Ru3NiSi3 (Pnma)

The starting structure is that of Ru4Si3 (Pnma), with the Ru on one of its sites replaced by Ni.

Method
VASP relaxed the atoms and the lattice in PBE, with PBE PAW potentials (Si, Ni_pv, Ru_pv), a 520 eV cutoff, Gaussian smearing of 0.1 eV and 5×7×2 k-points along the computed cell's own vectors. The spins are collinear and spin–orbit coupling is left out, so no moment has an orbital part. An atom's moment is the part within a sphere round it, so the atoms' moments needn't add up to the cell's.

Computing times, on virtual CPUs of a shared server
Method | k-points | Work | Runs | Total CPU time
PBE (VASP) | 5×7×2 | 1 cell of 28 atoms, relaxed | 5 | 7.1 h
A total includes any relaxation, mostly from another method's geometry, and further runs for band edges, spin states, other properties or references, whose cells and meshes can differ.

The PBE formation energy is against the pure elements, each relaxed by the same method, and has no fitted corrections. In a test on known compounds, such values lay typically 0.05 eV per atom from measured enthalpies, and over 0.18 in one case of ten. It doesn't show whether the crystal is stable against other compounds.

Structure
The crystal is orthorhombic (Pnma). Its 28-atom cell in JSON:
{"lattice_angstrom": [[5.0574, 0.0, 0.0], [0.0, 4.0843, 0.0], [0.0, 0.0, 16.8748]], "species": ["Si", "Si", "Si", "Si", "Si", "Si", "Si", "Si", "Si", "Si", "Si", "Si", "Ni", "Ni", "Ni", "Ni", "Ru", "Ru", "Ru", "Ru", "Ru", "Ru", "Ru", "Ru", "Ru", "Ru", "Ru", "Ru"], "fractional": [[0.4904, 0.75, 0.1075], [0.5096, 0.25, 0.8925], [0.9904, 0.75, 0.3925], [0.0096, 0.25, 0.6075], [0.3344, 0.75, 0.5334], [0.6656, 0.25, 0.4666], [0.8344, 0.75, 0.9666], [0.1656, 0.25, 0.0334], [0.1479, 0.75, 0.8195], [0.8521, 0.25, 0.1805], [0.6479, 0.75, 0.6805], [0.3521, 0.25, 0.3195], [0.155, 0.75, 0.2655], [0.845, 0.25, 0.7345], [0.655, 0.75, 0.2345], [0.345, 0.25, 0.7655], [0.4984, 0.75, 0.394], [0.5016, 0.25, 0.606], [0.9984, 0.75, 0.106], [0.0016, 0.25, 0.894], [0.3331, 0.75, 0.9643], [0.6669, 0.25, 0.0357], [0.8331, 0.75, 0.5357], [0.1669, 0.25, 0.4643], [0.1585, 0.75, 0.6744], [0.8415, 0.25, 0.3256], [0.6585, 0.75, 0.8256], [0.3415, 0.25, 0.1744]]}

Spin moments in μB, in the same order of atoms:
PBE: 0.00 0.00 0.00 0.00 0.00 0.00 0.00 0.00 0.00 0.00 0.00 0.00 0.00 0.00 0.00 0.00 0.00 0.00 0.00 0.00 0.00 0.00 0.00 0.00 0.00 0.00 0.00 0.00

Results
Property | Method and value
Net spin moment of the 28-atom cell | PBE gives 0.00 μB
Formation energy | PBE gives −0.547 eV/atom
Volume | PBE gives 12.45 Å³ per atom

In PBE the state given has no atom with a moment of 0.1 μB or more, and no gap or one of under 0.1 eV. Its spins started with sizes of 1.5 μB on Ni. The crystal was first relaxed from a start with parallel spins, and two other patterns of signs were then tried at that geometry. Both ended with much the same moments as the first. An order that wasn't tried may lie lower. The relaxation kept the symmetry of the atoms and their starting spins. Any distortions of under 0.02 Å were then averaged out.